Relaxed structures: Ga4SeS3

In strained Ga4SeS3, one Se atom in 4 was replaced by As, Br or I. All runs used one cell of 32 atoms, in which the atoms and the lattice normal to the strained plane relaxed.

Ga4SeS3 (P3m1), under -2.4% of biaxial strain in the (0001) plane, relaxed in PBE+D3(BJ) (VASP):
{"group": "P3m1", "cell": {"a": 3.546, "c": 15.828}, "sites": [["Ga", "1a", 0, 0, 0.1779], ["Ga", "1a", 0, 0, 0.332], ["Ga", "1b", "1/3", "2/3", 0.6704], ["Ga", "1b", "1/3", "2/3", 0.825], ["S", "1a", 0, 0, 0.6005], ["S", "1a", 0, 0, 0.8952], ["S", "1b", "1/3", "2/3", 0.4022], ["Se", "1b", "1/3", "2/3", 0.0969]]}

As substituting for Se in Ga4SeS3 (P3m1), under -2.4% of biaxial strain in the (0001) plane, 1 in 4, spin-polarized, relaxed in PBE+D3(BJ) (VASP):
{"group": "P3m1", "cell": {"a": 7.093, "c": 15.865}, "sites": [["As", "1a", 0, 0, 0.0845], ["Ga", "1a", 0, 0, 0.67], ["Ga", "1a", 0, 0, 0.8241], ["Ga", "1c", "2/3", "1/3", 0.1793], ["Ga", "1c", "2/3", "1/3", 0.3333], ["Ga", "3d", 0.1588, 0.3176, 0.18], ["Ga", "3d", 0.1664, 0.3327, 0.3337], ["Ga", "3d", 0.5001, 0.0003, 0.6698], ["Ga", "3d", 0.5002, 0.0004, 0.8239], ["S", "1a", 0, 0, 0.4046], ["S", "1c", "2/3", "1/3", 0.5999], ["S", "1c", "2/3", "1/3", 0.8944], ["S", "3d", 0.1667, 0.3333, 0.6001], ["S", "3d", 0.1669, 0.3339, 0.894], ["S", "3d", 0.5002, 0.0004, 0.4033], ["Se", "3d", 0.0022, 0.5011, 0.0986]]}

Br substituting for Se in Ga4SeS3 (P3m1), under -2.4% of biaxial strain in the (0001) plane, 1 in 4, spin-polarized, relaxed in PBE+D3(BJ) (VASP):
{"group": "P3m1", "cell": {"a": 7.093, "c": 15.79}, "sites": [["Br", "1a", 0, 0, 0.0962], ["Ga", "1a", 0, 0, 0.6694], ["Ga", "1a", 0, 0, 0.8242], ["Ga", "1c", "2/3", "1/3", 0.1783], ["Ga", "1c", "2/3", "1/3", 0.3326], ["Ga", "3d", 0.0001, 0.5, 0.6695], ["Ga", "3d", 0.0001, 0.5, 0.8241], ["Ga", "3d", 0.166, 0.3321, 0.3343], ["Ga", "3d", 0.186, 0.372, 0.1821], ["S", "1a", 0, 0, 0.4059], ["S", "1c", "2/3", "1/3", 0.5993], ["S", "1c", "2/3", "1/3", 0.8949], ["S", "3d", 0.1666, 0.3333, 0.5993], ["S", "3d", 0.1666, 0.3333, 0.8947], ["S", "3d", 0.5005, 0.0009, 0.4031], ["Se", "3d", 0.5027, 0.0053, 0.0927]]}

I substituting for Se in Ga4SeS3 (P3m1), under -2.4% of biaxial strain in the (0001) plane, 1 in 4, relaxed in PBE+D3(BJ) (VASP):
{"group": "P3m1", "cell": {"a": 7.093, "c": 15.847}, "sites": [["Ga", "1a", 0, 0, 0.6679], ["Ga", "1a", 0, 0, 0.8219], ["Ga", "1c", "2/3", "1/3", 0.1809], ["Ga", "1c", "2/3", "1/3", 0.3344], ["Ga", "3d", 0.1666, 0.3332, 0.3374], ["Ga", "3d", 0.1771, 0.3542, 0.1841], ["Ga", "3d", 0.5008, 0.0017, 0.6683], ["Ga", "3d", 0.5009, 0.0018, 0.8224], ["I", "1a", 0, 0, 0.0779], ["S", "1a", 0, 0, 0.407], ["S", "1c", "2/3", "1/3", 0.5969], ["S", "1c", "2/3", "1/3", 0.8947], ["S", "3d", 0.1668, 0.3337, 0.8923], ["S", "3d", 0.1669, 0.3338, 0.5986], ["S", "3d", 0.5014, 0.0029, 0.4058], ["Se", "3d", 0.5011, 0.0021, 0.0973]]}
